Relaxed structures: MnFe2Si

In MnFe2Si, every Mn atom was replaced by Al or V. Each began in the structure of MnFe2Si, and the atoms and the lattice relaxed within its symmetry.

VFe2Si (Fm-3m), spin-polarized, unstable to distortion according to a learned potential, relaxed in PBEsol (VASP):
{"group": "Fm-3m", "cell": {"a": 5.56}, "sites": [["Fe", "8c", 0.25, 0.25, 0.25], ["Si", "4b", 0, 0, 0.5], ["V", "4a", 0, 0, 0]]}

VFe2Si (Fm-3m), held on the lattice of MnFe2Si, spin-polarized, relaxed in PBEsol (VASP):
{"group": "Fm-3m", "cell": {"a": 5.521}, "sites": [["Fe", "8c", 0.25, 0.25, 0.25], ["Si", "4b", 0, 0, 0.5], ["V", "4a", 0, 0, 0]]}
